Relaxed structures: Mg3AgCu2

In Mg3AgCu2, every Ag atom was replaced by Rh or Cd. Each began in the structure of Mg3AgCu2, and the atoms and the lattice relaxed within its symmetry.

Mg3AgCu2 (P4/mmm), relaxed in r2SCAN (our DFT code):
{"group": "P4/mmm", "cell": {"a": 3.162, "c": 9.692}, "sites": [["Ag", "1d", 0.5, 0.5, 0.5], ["Cu", "2h", 0.5, 0.5, 0.1558], ["Mg", "1a", 0, 0, 0], ["Mg", "2g", 0, 0, 0.3166]]}

Mg3AgCu2 (P4/mmm), relaxed in PBEsol (our DFT code):
{"group": "P4/mmm", "cell": {"a": 3.151, "c": 9.634}, "sites": [["Ag", "1d", 0.5, 0.5, 0.5], ["Cu", "2h", 0.5, 0.5, 0.1563], ["Mg", "1a", 0, 0, 0], ["Mg", "2g", 0, 0, 0.3176]]}

Mg3AgCu2 (P4/mmm), relaxed in optB88-vdW (VASP):
{"group": "P4/mmm", "cell": {"a": 3.182, "c": 9.698}, "sites": [["Ag", "1d", 0.5, 0.5, 0.5], ["Cu", "2h", 0.5, 0.5, 0.1568], ["Mg", "1a", 0, 0, 0], ["Mg", "2g", 0, 0, 0.3174]]}

Mg3AgCu2 (P4/mmm), relaxed in SOGGA11 (VASP):
{"group": "P4/mmm", "cell": {"a": 3.251, "c": 9.931}, "sites": [["Ag", "1d", 0.5, 0.5, 0.5], ["Cu", "2h", 0.5, 0.5, 0.1569], ["Mg", "1a", 0, 0, 0], ["Mg", "2g", 0, 0, 0.3179]]}

Mg3AgCu2 (P4/mmm), relaxed in r2SCAN+SOC (our DFT code):
{"group": "P4/mmm", "cell": {"a": 3.159, "c": 9.704}, "sites": [["Ag", "1d", 0.5, 0.5, 0.5], ["Cu", "2h", 0.5, 0.5, 0.1559], ["Mg", "1a", 0, 0, 0], ["Mg", "2g", 0, 0, 0.3167]]}

Mg3AgCu2 (P4/mmm), relaxed in HSE06 (our DFT code):
{"group": "P4/mmm", "cell": {"a": 3.165, "c": 9.974}, "sites": [["Ag", "1d", 0.5, 0.5, 0.5], ["Cu", "2h", 0.5, 0.5, 0.1577], ["Mg", "1a", 0, 0, 0], ["Mg", "2g", 0, 0, 0.3179]]}

Mg3RhCu2 (P4/mmm), relaxed in PBEsol (our DFT code):
{"group": "P4/mmm", "cell": {"a": 3.107, "c": 9.285}, "sites": [["Cu", "2h", 0.5, 0.5, 0.1716], ["Mg", "1a", 0, 0, 0], ["Mg", "2g", 0, 0, 0.3401], ["Rh", "1d", 0.5, 0.5, 0.5]]}

Mg3RhCu2 (P4/mmm), relaxed in optB88-vdW (VASP):
{"group": "P4/mmm", "cell": {"a": 3.129, "c": 9.401}, "sites": [["Cu", "2h", 0.5, 0.5, 0.1713], ["Mg", "1a", 0, 0, 0], ["Mg", "2g", 0, 0, 0.3409], ["Rh", "1d", 0.5, 0.5, 0.5]]}

Mg3RhCu2 (P4/mmm), relaxed in r2SCAN+SOC (our DFT code):
{"group": "P4/mmm", "cell": {"a": 3.116, "c": 9.309}, "sites": [["Cu", "2h", 0.5, 0.5, 0.1715], ["Mg", "1a", 0, 0, 0], ["Mg", "2g", 0, 0, 0.3403], ["Rh", "1d", 0.5, 0.5, 0.5]]}

Mg3RhCu2 (P4/mmm), relaxed in HSE06 (our DFT code):
{"group": "P4/mmm", "cell": {"a": 3.128, "c": 9.466}, "sites": [["Cu", "2h", 0.5, 0.5, 0.174], ["Mg", "1a", 0, 0, 0], ["Mg", "2g", 0, 0, 0.3447], ["Rh", "1d", 0.5, 0.5, 0.5]]}

Mg3CdCu2 (P4/mmm), relaxed in PBEsol (our DFT code) (doubtful: the k-mesh, or the interpolation on it, may be too coarse):
{"group": "P4/mmm", "cell": {"a": 3.19, "c": 9.904}, "sites": [["Cd", "1d", 0.5, 0.5, 0.5], ["Cu", "2h", 0.5, 0.5, 0.1488], ["Mg", "1a", 0, 0, 0], ["Mg", "2g", 0, 0, 0.3022]]}

Mg3CdCu2 (P4/mmm), relaxed in optB88-vdW (VASP) (doubtful: the k-mesh, or the interpolation on it, may be too coarse):
{"group": "P4/mmm", "cell": {"a": 3.219, "c": 9.998}, "sites": [["Cd", "1d", 0.5, 0.5, 0.5], ["Cu", "2h", 0.5, 0.5, 0.1495], ["Mg", "1a", 0, 0, 0], ["Mg", "2g", 0, 0, 0.3014]]}

Mg3CdCu2 (P4/mmm), relaxed in SOGGA11 (VASP) (doubtful: the k-mesh, or the interpolation on it, may be too coarse):
{"group": "P4/mmm", "cell": {"a": 3.292, "c": 10.256}, "sites": [["Cd", "1d", 0.5, 0.5, 0.5], ["Cu", "2h", 0.5, 0.5, 0.1495], ["Mg", "1a", 0, 0, 0], ["Mg", "2g", 0, 0, 0.3005]]}

Mg3CdCu2 (P4/mmm), relaxed in r2SCAN+SOC (our DFT code) (doubtful: the k-mesh, or the interpolation on it, may be too coarse):
{"group": "P4/mmm", "cell": {"a": 3.202, "c": 9.951}, "sites": [["Cd", "1d", 0.5, 0.5, 0.5], ["Cu", "2h", 0.5, 0.5, 0.1489], ["Mg", "1a", 0, 0, 0], ["Mg", "2g", 0, 0, 0.3018]]}

Mg3CdCu2 (P4/mmm), relaxed in HSE06 (our DFT code) (doubtful: it relaxed to a cell whose proportions differ from the given one's by over 8%):
{"group": "P4/mmm", "cell": {"a": 3.141, "c": 10.691}, "sites": [["Cd", "1d", 0.5, 0.5, 0.5], ["Cu", "2h", 0.5, 0.5, 0.1474], ["Mg", "1a", 0, 0, 0], ["Mg", "2g", 0, 0, 0.2981]]}
